Orthorhombic HfSbTe from first principles

The starting structure is a calculated one from the Alexandria database (agm002238338).

The geometry is from r2SCAN (our DFT code, 500 eV cutoff) under symmetry constraints. Values from PBEsol (our DFT code) and the machine-learned potential SevenNet-0 follow a separate relaxation.

Computing times, on virtual CPUs of a shared AMD EPYC server
Method | k-points | One run
r2SCAN (our DFT code) | 9×9×9 | 2.5 min on 1 CPU
r2SCAN (GPAW) | 9×9×9 | not given
PBEsol (our DFT code) | 9×9×9 | 1.8 min on 1 CPU
r2SCAN+rVV10 (VASP) | 9×9×9 | not given
TM (VASP) | 9×9×9 | not given
HSEsol (VASP) | 5×5×5 | not given
HSE06 (VASP) | 8×8×8 | not given
SevenNet-0 | n/a | under 1 s on 1 CPU
One run is the wall time to compute the 6-atom cell from scratch, at fixed geometry with those k-points, plus any analysis of its bands, orbitals and charges, which differs between methods. HSE06 (VASP) takes its exact exchange from every second k-point along each axis.

The density of states is a broadened average over interpolated bands, and can be 20% or more from the value at the Fermi level itself.

The crystal is orthorhombic (Immm). Its primitive cell in extended XYZ format, in Å:
6
Lattice="-3.9044 0 0 0 -5.778 0 -1.9522 -2.889 6.7654" pbc="T T T"
Sb 0 -4.37 0
Sb 0 -1.408 0
Te -1.952 -5.778 2.84
Te -3.904 -2.889 3.925
Hf -3.904 -5.778 5.03
Hf -1.952 -2.889 1.736

Formation energy (eV/atom): r2SCAN gives −0.733, PBEsol gives −0.692, SevenNet-0 gives −0.655
Volume per atom (Å³): r2SCAN gives 25.44, PBEsol gives 24.47, SevenNet-0 gives 25.80
Bulk modulus (GPa): PBEsol gives 86, SevenNet-0 gives 69
Density of states at E_F (states/eV per atom): r2SCAN gives 0.17, PBEsol gives 0.15
Shear modulus (GPa): PBEsol gives 55, SevenNet-0 gives 22
Debye temperature from elasticity (K): PBEsol gives 272, SevenNet-0 gives 175
Highest phonon at Γ (cm⁻¹): PBEsol gives 228, SevenNet-0 gives 199

It has no band gap in r2SCAN, and the states at the Fermi level are mainly Hf d, Sb p and Te p. It has none in HSE06 either.

At 0 K, PBEsol finds no imaginary vibration at the zone centre.